Relaxed structures: InAlS3

In InAlS3, one In atom in 6 was replaced by Ti or Pb. All runs used one cell of 30 atoms, in which the atoms and the lattice relaxed.

Ti substituting for In in InAlS3 (R3c), 1 in 6, spin-polarized, relaxed in PBEsol (GPAW):
30
Lattice="3.1344 5.4289 0 6.2687 0 0 0 0 -16.7441" pbc="T T T"
In 6.269 3.619 -16.348
S 4.214 0.27 -15.435
S 1.261 1.644 -15.435
S 3.928 3.514 -15.435
Al 0 0 -14.245
In 3.134 1.81 -13.538
S 5.484 1.716 -12.629
S 8.309 3.891 -12.629
S 5.013 5.25 -12.629
Al 6.269 3.619 -11.423
In 0 0 -10.739
S 7.363 2.079 -9.815
S 4.388 3.442 -9.815
S 7.056 5.337 -9.815
Al 3.134 1.81 -8.61
In 6.269 3.619 -7.925
S 2.053 0.272 -6.995
S 5.007 1.642 -6.995
S 2.343 3.515 -6.995
Al 0 0 -5.832
In 3.134 1.81 -5.076
S 7.032 1.695 -4.182
S 4.22 3.92 -4.182
S 7.554 5.243 -4.182
Al 6.269 3.619 -2.955
Ti 0 0 -2.509
S 5.233 1.948 -1.493
S 8.234 3.558 -1.493
S 5.339 5.352 -1.493
Al 3.134 1.81 -0.311

Pb substituting for In in InAlS3 (R3c), 1 in 6, spin-polarized, relaxed in PBEsol (GPAW):
30
Lattice="3.1656 5.483 0 6.3312 0 0 0 0 -16.8257" pbc="T T T"
In 6.331 3.655 -16.397
S 4.285 0.267 -15.466
S 1.254 1.638 -15.466
S 3.958 3.578 -15.466
Al 0 0 -14.242
In 3.166 1.828 -13.57
S 5.53 1.732 -12.663
S 8.397 3.923 -12.663
S 5.066 5.31 -12.663
Al 6.331 3.655 -11.464
In 0 0 -10.762
S 7.43 2.101 -9.873
S 4.435 3.481 -9.873
S 7.128 5.384 -9.873
Al 3.166 1.828 -8.677
In 6.331 3.655 -7.968
S 2.059 0.274 -7.089
S 5.065 1.646 -7.089
S 2.373 3.563 -7.089
Al 0 0 -5.874
In 3.166 1.828 -5.194
S 7.128 1.739 -4.314
S 4.273 3.923 -4.314
S 7.592 5.304 -4.314
Al 6.331 3.655 -3.158
Pb 0 0 -2.215
S 5.105 2.28 -1.483
S 8.136 3.281 -1.483
S 5.753 5.405 -1.483
Al 3.166 1.828 -0.201
